Relaxed structures: Rb5CoTeO2

One point defect at a time was put into Rb5CoTeO2: Rb vacancy (10-fold site); Rb vacancy (13-fold site). The perfect cell has 36 atoms. Its lattice was held, and the atoms relaxed.

A neutral Rb vacancy (10-fold site) in Rb5CoTeO2 (P4/mmm), 36-atom cell, spin-polarized, relaxed in r2SCAN:
{"group": "I4/mmm", "cell": {"a": 11.363, "c": 18.351}, "sites": [["Co", "4d", 0, 0.5, 0.25], ["Co", "4e", 0, 0, 0.2533], ["O", "4e", 0, 0, 0.1599], ["O", "4e", 0, 0, 0.3474], ["O", "8g", 0, 0.5, 0.1555], ["Rb", "2b", 0, 0, 0.5], ["Rb", "4c", 0, 0.5, 0], ["Rb", "16n", 0, 0.2402, 0.1259], ["Rb", "16n", 0, 0.2505, 0.3623], ["Te", "8h", 0.242, 0.242, 0.5]]}

A neutral Rb vacancy (10-fold site) in Rb5CoTeO2 (P4/mmm), 36-atom cell, spin-polarized, relaxed in PBEsol:
{"group": "I4/mmm", "cell": {"a": 11.258, "c": 18.145}, "sites": [["Co", "4d", 0, 0.5, 0.25], ["Co", "4e", 0, 0, 0.2526], ["O", "4e", 0, 0, 0.1585], ["O", "4e", 0, 0, 0.3473], ["O", "8g", 0, 0.5, 0.155], ["Rb", "2b", 0, 0, 0.5], ["Rb", "4c", 0, 0.5, 0], ["Rb", "16n", 0, 0.2404, 0.1257], ["Rb", "16n", 0, 0.2503, 0.3614], ["Te", "8h", 0.2414, 0.2414, 0.5]]}

A neutral Rb vacancy (10-fold site) in Rb5CoTeO2 (P4/mmm), 36-atom cell, spin-polarized, relaxed in r2SCAN+rVV10:
{"group": "I4/mmm", "cell": {"a": 11.264, "c": 18.228}, "sites": [["Co", "4d", 0, 0.5, 0.25], ["Co", "4e", 0, 0, 0.2527], ["O", "4e", 0, 0, 0.1588], ["O", "4e", 0, 0, 0.3473], ["O", "8g", 0, 0.5, 0.155], ["Rb", "2b", 0, 0, 0.5], ["Rb", "4c", 0, 0.5, 0], ["Rb", "16n", 0, 0.2409, 0.1256], ["Rb", "16n", 0, 0.2504, 0.3621], ["Te", "8h", 0.2417, 0.2417, 0.5]]}

A neutral Rb vacancy (13-fold site) in Rb5CoTeO2 (P4/mmm), 36-atom cell, spin-polarized, relaxed in r2SCAN:
{"group": "Imm2", "cell": {"a": 11.363, "b": 11.363, "c": 18.351}, "sites": [["Co", "4c", 0.2432, 0.5, 0.9996], ["Co", "4c", 0.2476, 0.5, 0.5015], ["O", "4c", 0.2345, 0.5, 0.9061], ["O", "4c", 0.247, 0.5, 0.4068], ["O", "4c", 0.2484, 0, 0.5938], ["O", "4c", 0.2491, 0, 0.0963], ["Rb", "2a", 0, 0, 0.1084], ["Rb", "2a", 0, 0, 0.6035], ["Rb", "2a", 0, 0, 0.8877], ["Rb", "2b", 0, 0.5, 0.1111], ["Rb", "2b", 0, 0.5, 0.385], ["Rb", "2b", 0, 0.5, 0.6231], ["Rb", "2b", 0, 0.5, 0.8735], ["Rb", "4c", 0.2142, 0, 0.2582], ["Rb", "4c", 0.2466, 0, 0.75], ["Rb", "8e", 0.2381, 0.2463, 0.3866], ["Rb", "8e", 0.2471, 0.2515, 0.6152], ["Te", "4d", 0, 0.2422, 0.7499], ["Te", "4d", 0, 0.257, 0.2441]]}

A neutral Rb vacancy (13-fold site) in Rb5CoTeO2 (P4/mmm), 36-atom cell, spin-polarized, relaxed in PBEsol:
{"group": "Imm2", "cell": {"a": 11.258, "b": 11.258, "c": 18.145}, "sites": [["Co", "4c", 0.2428, 0.5, 0.9996], ["Co", "4c", 0.2474, 0.5, 0.5018], ["O", "4c", 0.2356, 0.5, 0.9054], ["O", "4c", 0.2476, 0.5, 0.4069], ["O", "4c", 0.2488, 0, 0.5945], ["O", "4c", 0.25, 0, 0.0968], ["Rb", "2a", 0, 0, 0.1071], ["Rb", "2a", 0, 0, 0.6001], ["Rb", "2a", 0, 0, 0.8877], ["Rb", "2b", 0, 0.5, 0.1095], ["Rb", "2b", 0, 0.5, 0.3847], ["Rb", "2b", 0, 0.5, 0.6243], ["Rb", "2b", 0, 0.5, 0.8737], ["Rb", "4c", 0.2104, 0, 0.2588], ["Rb", "4c", 0.2453, 0, 0.7494], ["Rb", "8e", 0.238, 0.2456, 0.3877], ["Rb", "8e", 0.2475, 0.2504, 0.615], ["Te", "4d", 0, 0.241, 0.7497], ["Te", "4d", 0, 0.2573, 0.244]]}

A neutral Rb vacancy (13-fold site) in Rb5CoTeO2 (P4/mmm), 36-atom cell, spin-polarized, relaxed in r2SCAN+rVV10:
{"group": "Imm2", "cell": {"a": 11.264, "b": 11.264, "c": 18.228}, "sites": [["Co", "4c", 0.2442, 0.5, 0.9995], ["Co", "4c", 0.2474, 0.5, 0.5016], ["O", "4c", 0.2359, 0.5, 0.9056], ["O", "4c", 0.2471, 0.5, 0.4064], ["O", "4c", 0.2483, 0, 0.5943], ["O", "4c", 0.2496, 0, 0.0968], ["Rb", "2a", 0, 0, 0.1088], ["Rb", "2a", 0, 0, 0.6045], ["Rb", "2a", 0, 0, 0.8882], ["Rb", "2b", 0, 0.5, 0.1107], ["Rb", "2b", 0, 0.5, 0.3847], ["Rb", "2b", 0, 0.5, 0.6231], ["Rb", "2b", 0, 0.5, 0.8741], ["Rb", "4c", 0.2161, 0, 0.2573], ["Rb", "4c", 0.2469, 0, 0.7502], ["Rb", "8e", 0.2372, 0.2464, 0.3864], ["Rb", "8e", 0.2468, 0.2513, 0.6151], ["Te", "4d", 0, 0.2426, 0.7503], ["Te", "4d", 0, 0.257, 0.2439]]}
